Relaxed structures: CaCu2Si

In CaCu2Si, every Cu atom was replaced by Zn or Au. Each began in the structure of CaCu2Si, and the atoms and the lattice relaxed within its symmetry.

CaCu2Si (R-3m), relaxed in PBEsol (our DFT code):
{"group": "R-3m", "cell": {"a": 4.061, "c": 14.71}, "sites": [["Ca", "3a", 0, 0, 0], ["Cu", "6c", 0, 0, 0.1945], ["Si", "3b", 0, 0, 0.5]]}

CaCu2Si (R-3m), relaxed in optB86b-vdW (VASP):
{"group": "R-3m", "cell": {"a": 4.097, "c": 14.615}, "sites": [["Ca", "3a", 0, 0, 0], ["Cu", "6c", 0, 0, 0.1969], ["Si", "3b", 0, 0, 0.5]]}

CaCu2Si (R-3m), relaxed in BEEF-vdW (VASP):
{"group": "R-3m", "cell": {"a": 4.146, "c": 14.833}, "sites": [["Ca", "3a", 0, 0, 0], ["Cu", "6c", 0, 0, 0.1967], ["Si", "3b", 0, 0, 0.5]]}

CaCu2Si (R-3m), relaxed in r2SCAN+SOC (our DFT code):
{"group": "R-3m", "cell": {"a": 4.082, "c": 14.841}, "sites": [["Ca", "3a", 0, 0, 0], ["Cu", "6c", 0, 0, 0.1931], ["Si", "3b", 0, 0, 0.5]]}

CaCu2Si (R-3m), relaxed in HSE06 (our DFT code):
{"group": "R-3m", "cell": {"a": 4.133, "c": 14.815}, "sites": [["Ca", "3a", 0, 0, 0], ["Cu", "6c", 0, 0, 0.1933], ["Si", "3b", 0, 0, 0.5]]}

CaCu2Si (R-3m), relaxed in HSE12s (our DFT code):
{"group": "R-3m", "cell": {"a": 4.152, "c": 14.761}, "sites": [["Ca", "3a", 0, 0, 0], ["Cu", "6c", 0, 0, 0.1936], ["Si", "3b", 0, 0, 0.5]]}

CaCu2Si (R-3m), relaxed in optB88-vdW (SIESTA):
{"group": "R-3m", "cell": {"a": 4.139, "c": 14.666}, "sites": [["Ca", "3a", 0, 0, 0], ["Cu", "6c", 0, 0, 0.1979], ["Si", "3b", 0, 0, 0.5]]}

CaZn2Si (R-3m), unstable to distortion according to a learned potential, relaxed in PBEsol (our DFT code):
{"group": "R-3m", "cell": {"a": 4.109, "c": 15.943}, "sites": [["Ca", "3a", 0, 0, 0], ["Si", "3b", 0, 0, 0.5], ["Zn", "6c", 0, 0, 0.2151]]}

CaZn2Si (R-3m), unstable to distortion according to a learned potential, relaxed in optB86b-vdW (VASP):
{"group": "R-3m", "cell": {"a": 4.151, "c": 15.963}, "sites": [["Ca", "3a", 0, 0, 0], ["Si", "3b", 0, 0, 0.5], ["Zn", "6c", 0, 0, 0.2174]]}

CaZn2Si (R-3m), unstable to distortion according to a learned potential, relaxed in BEEF-vdW (VASP):
{"group": "R-3m", "cell": {"a": 4.202, "c": 16.376}, "sites": [["Ca", "3a", 0, 0, 0], ["Si", "3b", 0, 0, 0.5], ["Zn", "6c", 0, 0, 0.217]]}

CaZn2Si (R-3m), unstable to distortion according to a learned potential, relaxed in r2SCAN+SOC (our DFT code):
{"group": "R-3m", "cell": {"a": 4.117, "c": 16.304}, "sites": [["Ca", "3a", 0, 0, 0], ["Si", "3b", 0, 0, 0.5], ["Zn", "6c", 0, 0, 0.214]]}

CaZn2Si (R-3m), unstable to distortion according to a learned potential, relaxed in HSE06 (our DFT code):
{"group": "R-3m", "cell": {"a": 4.163, "c": 16.517}, "sites": [["Ca", "3a", 0, 0, 0], ["Si", "3b", 0, 0, 0.5], ["Zn", "6c", 0, 0, 0.2147]]}

CaZn2Si (R-3m), unstable to distortion according to a learned potential, relaxed in HSE12s (our DFT code):
{"group": "R-3m", "cell": {"a": 4.177, "c": 16.596}, "sites": [["Ca", "3a", 0, 0, 0], ["Si", "3b", 0, 0, 0.5], ["Zn", "6c", 0, 0, 0.2146]]}

CaZn2Si (R-3m), unstable to distortion according to a learned potential, relaxed in optB88-vdW (SIESTA):
{"group": "R-3m", "cell": {"a": 4.178, "c": 16.021}, "sites": [["Ca", "3a", 0, 0, 0], ["Si", "3b", 0, 0, 0.5], ["Zn", "6c", 0, 0, 0.2169]]}

CaAu2Si (R-3m), relaxed in PBEsol (our DFT code):
{"group": "R-3m", "cell": {"a": 4.303, "c": 15.403}, "sites": [["Au", "6c", 0, 0, 0.2121], ["Ca", "3a", 0, 0, 0], ["Si", "3b", 0, 0, 0.5]]}

CaAu2Si (R-3m), relaxed in optB86b-vdW (VASP):
{"group": "R-3m", "cell": {"a": 4.339, "c": 15.321}, "sites": [["Au", "6c", 0, 0, 0.2153], ["Ca", "3a", 0, 0, 0], ["Si", "3b", 0, 0, 0.5]]}

CaAu2Si (R-3m), relaxed in BEEF-vdW (VASP):
{"group": "R-3m", "cell": {"a": 4.4, "c": 15.738}, "sites": [["Au", "6c", 0, 0, 0.2162], ["Ca", "3a", 0, 0, 0], ["Si", "3b", 0, 0, 0.5]]}

CaAu2Si (R-3m), relaxed in r2SCAN+SOC (our DFT code):
{"group": "R-3m", "cell": {"a": 4.308, "c": 15.597}, "sites": [["Au", "6c", 0, 0, 0.211], ["Ca", "3a", 0, 0, 0], ["Si", "3b", 0, 0, 0.5]]}

CaAu2Si (R-3m), relaxed in HSE06 (our DFT code):
{"group": "R-3m", "cell": {"a": 4.336, "c": 15.69}, "sites": [["Au", "6c", 0, 0, 0.2103], ["Ca", "3a", 0, 0, 0], ["Si", "3b", 0, 0, 0.5]]}

CaAu2Si (R-3m), relaxed in HSE12s (our DFT code):
{"group": "R-3m", "cell": {"a": 4.344, "c": 15.656}, "sites": [["Au", "6c", 0, 0, 0.2101], ["Ca", "3a", 0, 0, 0], ["Si", "3b", 0, 0, 0.5]]}

CaAu2Si (R-3m), relaxed in optB88-vdW (SIESTA):
{"group": "R-3m", "cell": {"a": 4.41, "c": 15.315}, "sites": [["Au", "6c", 0, 0, 0.2181], ["Ca", "3a", 0, 0, 0], ["Si", "3b", 0, 0, 0.5]]}

CaAu2Si (R-3m), held on the lattice of CaCu2Si, relaxed in r2SCAN (our DFT code):
{"group": "R-3m", "cell": {"a": 4.084, "c": 14.832}, "sites": [["Au", "6c", 0, 0, 0.219], ["Ca", "3a", 0, 0, 0], ["Si", "3b", 0, 0, 0.5]]}

CaAu2Si (R-3m), held on the lattice of CaCu2Si, relaxed in PBEsol (our DFT code):
{"group": "R-3m", "cell": {"a": 4.061, "c": 14.709}, "sites": [["Au", "6c", 0, 0, 0.2198], ["Ca", "3a", 0, 0, 0], ["Si", "3b", 0, 0, 0.5]]}

CaAu2Si (R-3m), held on the lattice of CaCu2Si, relaxed in optB86b-vdW (VASP):
{"group": "R-3m", "cell": {"a": 4.098, "c": 14.61}, "sites": [["Au", "6c", 0, 0, 0.2218], ["Ca", "3a", 0, 0, 0], ["Si", "3b", 0, 0, 0.5]]}

CaAu2Si (R-3m), held on the lattice of CaCu2Si, relaxed in BEEF-vdW (VASP):
{"group": "R-3m", "cell": {"a": 4.147, "c": 14.828}, "sites": [["Au", "6c", 0, 0, 0.222], ["Ca", "3a", 0, 0, 0], ["Si", "3b", 0, 0, 0.5]]}

CaAu2Si (R-3m), held on the lattice of CaCu2Si, relaxed in r2SCAN+SOC (our DFT code):
{"group": "R-3m", "cell": {"a": 4.082, "c": 14.841}, "sites": [["Au", "6c", 0, 0, 0.2178], ["Ca", "3a", 0, 0, 0], ["Si", "3b", 0, 0, 0.5]]}

CaAu2Si (R-3m), held on the lattice of CaCu2Si, relaxed in HSE06 (our DFT code):
{"group": "R-3m", "cell": {"a": 4.134, "c": 14.813}, "sites": [["Au", "6c", 0, 0, 0.2169], ["Ca", "3a", 0, 0, 0], ["Si", "3b", 0, 0, 0.5]]}

CaAu2Si (R-3m), held on the lattice of CaCu2Si, relaxed in HSE12s (our DFT code):
{"group": "R-3m", "cell": {"a": 4.152, "c": 14.76}, "sites": [["Au", "6c", 0, 0, 0.2163], ["Ca", "3a", 0, 0, 0], ["Si", "3b", 0, 0, 0.5]]}

CaAu2Si (R-3m), held on the lattice of CaCu2Si, relaxed in optB88-vdW (SIESTA):
{"group": "R-3m", "cell": {"a": 4.139, "c": 14.661}, "sites": [["Au", "6c", 0, 0, 0.2243], ["Ca", "3a", 0, 0, 0], ["Si", "3b", 0, 0, 0.5]]}
